Relaxed structures: Sc4H11F

One point defect at a time was put into Sc4H11F: H vacancy (site 7 of 11); Sc vacancy (next to 11 H); O interstitial. The perfect cell has 32 atoms. Its lattice was held, and the atoms relaxed.

Sc4H11F (Cm), relaxed in r2SCAN:
{"group": "Cm", "cell": {"a": 13.854, "b": 3.292, "c": 6.033, "beta": 115.47}, "sites": [["F", "2a", 0.0383, 0, 0.6726], ["H", "2a", 0.0451, 0.5, 0.2457], ["H", "2a", 0.1096, 0, 0.1023], ["H", "2a", 0.16, 0.5, 0.6512], ["H", "2a", 0.2017, 0.5, 0.3465], ["H", "2a", 0.2138, 0, 0.9313], ["H", "2a", 0.2881, 0, 0.6104], ["H", "2a", 0.2987, 0.5, 0.1393], ["H", "2a", 0.355, 0.5, 0.8614], ["H", "2a", 0.3863, 0, 0.3963], ["H", "2a", 0.4494, 0, 0.8124], ["H", "2a", 0.4568, 0.5, 0.2353], ["Sc", "2a", 0.1219, 0, 0.4301], ["Sc", "2a", 0.1314, 0.5, 0.9437], ["Sc", "2a", 0.3679, 0.5, 0.5621], ["Sc", "2a", 0.3761, 0, 0.0593]]}

Sc4H11F (Cm), relaxed in r2SCAN+D3(BJ):
{"group": "Cm", "cell": {"a": 13.773, "b": 3.279, "c": 5.986, "beta": 115.5}, "sites": [["F", "2a", 0.0381, 0, 0.6731], ["H", "2a", 0.0453, 0.5, 0.2432], ["H", "2a", 0.11, 0, 0.1035], ["H", "2a", 0.1603, 0.5, 0.6521], ["H", "2a", 0.2015, 0.5, 0.3473], ["H", "2a", 0.2137, 0, 0.9295], ["H", "2a", 0.2884, 0, 0.6119], ["H", "2a", 0.2986, 0.5, 0.1405], ["H", "2a", 0.3546, 0.5, 0.8604], ["H", "2a", 0.3865, 0, 0.3957], ["H", "2a", 0.4493, 0, 0.812], ["H", "2a", 0.4566, 0.5, 0.2358], ["Sc", "2a", 0.1223, 0, 0.4319], ["Sc", "2a", 0.131, 0.5, 0.945], ["Sc", "2a", 0.3676, 0.5, 0.5602], ["Sc", "2a", 0.3759, 0, 0.0577]]}

A neutral Sc vacancy (next to 11 H) in Sc4H11F (Cm), 32-atom cell, relaxed in r2SCAN:
31
Lattice="-3.2917 5.7015 0 3.5787 5.8671 0.0175 -1.8058 -2.9431 -6.2624" pbc="T T T"
F -0.189 1.397 -5.894
H -2.924 2.076 -5.888
F -2.195 4.863 -5.898
H -1.597 -0.9 -5.52
H -1.422 8.585 -4.968
H 0.128 5.854 -4.768
Sc -1.726 6.62 -4.629
Sc -1.741 0.944 -4.55
Sc -3.35 3.766 -4.508
Sc 0.218 3.877 -4.542
H -1.534 2.904 -4.442
H -0.044 0.01 -3.893
H 0.28 2.069 -3.682
H -1.42 4.841 -3.713
H 0.195 7.772 -3.709
H 1.846 4.683 -3.568
H -1.869 0.841 -2.584
H -3.016 3.813 -2.567
H -1.254 6.659 -2.542
H 0.215 4.14 -2.447
H -1.32 8.761 -1.873
H 0.312 0.698 -1.685
Sc -1.487 4.83 -1.67
H -1.074 2.752 -1.623
Sc 1.878 4.945 -1.601
Sc 0.263 7.729 -1.624
H 0.168 5.819 -1.231
H 0.225 0.549 -0.933
H -0.978 2.874 -0.851
H 0.554 9.857 -0.568
H 1.783 6.741 -0.366

A neutral Sc vacancy (next to 11 H) in Sc4H11F (Cm), 32-atom cell, relaxed in PBEsol:
31
Lattice="-3.3109 5.7347 0 3.3884 5.7794 -0.0057 -1.6892 -2.8868 -6.2387" pbc="T T T"
F -0.152 1.394 -5.899
F -2.185 4.923 -5.885
H -2.939 2.016 -5.82
H -1.568 -0.863 -5.46
H -1.534 8.61 -4.993
H -1.543 2.942 -4.563
Sc 0.177 3.902 -4.554
H 0.059 5.832 -4.615
Sc -1.715 6.676 -4.621
Sc -1.642 1.024 -4.503
Sc -3.288 3.856 -4.467
H 0.011 0.038 -3.84
H 0.163 2.036 -3.678
H -1.496 4.783 -3.7
H 0.069 7.756 -3.699
H 1.75 4.63 -3.562
H -1.343 6.644 -2.575
H -1.791 0.879 -2.544
H -3.123 3.975 -2.534
H 0.157 4.093 -2.409
H -1.444 8.72 -1.915
H -1.186 2.775 -1.845
Sc -1.528 4.83 -1.671
H 0.387 0.68 -1.635
Sc 1.819 4.891 -1.614
Sc 0.191 7.723 -1.618
H 0.078 5.825 -1.192
H -1.197 2.79 -1.004
H 0.265 0.485 -0.86
H 0.368 9.776 -0.638
H 1.67 6.728 -0.413

A neutral Sc vacancy (next to 11 H) in Sc4H11F (Cm), 32-atom cell, relaxed in r2SCAN+D3(BJ):
31
Lattice="-3.2787 5.6789 0 3.5449 5.8326 0.0136 -1.7853 -2.9237 -6.2225" pbc="T T T"
F -2.165 4.845 -5.853
F -0.176 1.412 -5.848
H -2.905 2.069 -5.847
H -1.567 -0.884 -5.506
H -1.429 8.554 -4.961
H 0.121 5.816 -4.754
Sc -1.71 6.601 -4.593
Sc -1.73 0.934 -4.523
Sc -3.337 3.755 -4.482
Sc 0.194 3.847 -4.531
H -1.536 2.884 -4.393
H -0.039 0.013 -3.858
H -1.416 4.817 -3.684
H 0.161 7.723 -3.696
H 0.285 2.066 -3.64
H 1.817 4.661 -3.563
H -1.855 0.842 -2.57
H -3.019 3.805 -2.549
H -1.257 6.631 -2.521
H 0.21 4.113 -2.433
H -1.336 8.711 -1.851
H 0.317 0.705 -1.676
Sc -1.483 4.807 -1.657
H -1.071 2.739 -1.62
Sc 1.869 4.919 -1.6
Sc 0.256 7.695 -1.616
H 0.163 5.791 -1.22
H 0.222 0.557 -0.924
H -0.974 2.857 -0.845
H 0.533 9.804 -0.571
H 1.77 6.709 -0.382

A neutral O interstitial in Sc4H11F (Cm), 32-atom cell, relaxed in r2SCAN:
33
Lattice="-3.2917 5.7015 0 3.5787 5.8671 0.0175 -1.8058 -2.9431 -6.2624" pbc="T T T"
F -0.044 1.711 -5.863
H -1.485 -0.924 -5.815
H -3.291 1.848 -5.774
F -1.781 4.719 -5.835
H -1.502 8.588 -5.153
H 0.147 5.726 -5.117
Sc -1.823 0.78 -4.859
Sc -3.477 3.638 -4.834
Sc 0.119 3.813 -4.723
Sc -1.599 6.624 -4.7
O -1.611 2.797 -4.273
H -3.314 5.644 -4.245
H 1.737 4.739 -3.829
H -0.047 7.548 -3.761
H 0.614 2.173 -3.602
H -1.083 5.049 -3.605
H -1.604 2.804 -3.281
H -3.432 3.666 -2.754
H -1.825 0.791 -2.737
H 0.202 3.873 -2.537
H -1.469 6.687 -2.502
H -1.583 2.817 -1.935
H -3.219 5.697 -1.879
Sc 2.023 4.904 -1.712
Sc 0.317 7.733 -1.681
Sc 0.218 1.944 -1.609
Sc -1.46 4.825 -1.613
H -1.417 8.639 -1.468
H 0.238 5.767 -1.37
H 0.452 9.682 -0.762
H 2.073 6.863 -0.676
H -0.198 3.642 -0.6
H -1.766 6.508 -0.597

A neutral O interstitial in Sc4H11F (Cm), 32-atom cell, relaxed in PBEsol:
33
Lattice="-3.3109 5.7347 0 3.3884 5.7794 -0.0057 -1.6892 -2.8868 -6.2387" pbc="T T T"
H -1.499 -0.934 -5.784
F -0.036 1.716 -5.843
H -3.272 1.883 -5.752
F -1.789 4.757 -5.815
H -1.58 8.584 -5.157
H 0.066 5.724 -5.129
Sc -1.74 0.837 -4.832
Sc -3.405 3.718 -4.807
Sc 0.116 3.833 -4.737
Sc -1.63 6.65 -4.702
O -1.589 2.833 -4.265
H -3.307 5.69 -4.204
H 1.673 4.729 -3.829
H -0.134 7.534 -3.761
H 0.599 2.176 -3.6
H -1.101 5.07 -3.602
H -1.594 2.837 -3.256
H -1.695 0.864 -2.691
H -3.338 3.763 -2.715
H 0.131 3.853 -2.564
H -1.571 6.676 -2.54
H -1.605 2.834 -1.903
H -3.255 5.711 -1.81
Sc 1.826 4.811 -1.713
Sc 0.123 7.663 -1.687
Sc 0.118 1.894 -1.642
Sc -1.562 4.8 -1.645
H -1.553 8.61 -1.496
H 0.112 5.73 -1.402
H 0.233 9.607 -0.804
H 1.861 6.776 -0.717
H -0.225 3.644 -0.639
H -1.805 6.534 -0.641

A neutral O interstitial in Sc4H11F (Cm), 32-atom cell, relaxed in r2SCAN+D3(BJ):
33
Lattice="-3.2787 5.6789 0 3.5449 5.8326 0.0136 -1.7853 -2.9237 -6.2225" pbc="T T T"
H -1.474 -0.919 -5.781
F -0.048 1.705 -5.825
F -1.775 4.696 -5.797
H -3.271 1.846 -5.739
H 0.141 5.701 -5.103
H -1.5 8.55 -5.137
Sc -1.805 0.782 -4.826
Sc -3.454 3.63 -4.801
Sc 0.12 3.799 -4.701
Sc -1.591 6.599 -4.678
O -1.6 2.788 -4.237
H -3.295 5.625 -4.209
H 1.723 4.716 -3.808
H -0.056 7.513 -3.741
H 0.619 2.168 -3.583
H -1.071 5.033 -3.586
H -1.593 2.795 -3.244
H -1.802 0.795 -2.716
H -3.403 3.662 -2.731
H 0.196 3.855 -2.527
H -1.471 6.657 -2.496
H -1.58 2.804 -1.912
H -3.21 5.672 -1.86
Sc 1.993 4.872 -1.706
Sc 0.295 7.689 -1.675
Sc 0.205 1.929 -1.606
Sc -1.466 4.799 -1.609
H -1.424 8.596 -1.46
H 0.223 5.736 -1.363
H 0.427 9.631 -0.754
H 2.043 6.822 -0.677
H -0.199 3.626 -0.602
H -1.76 6.482 -0.601
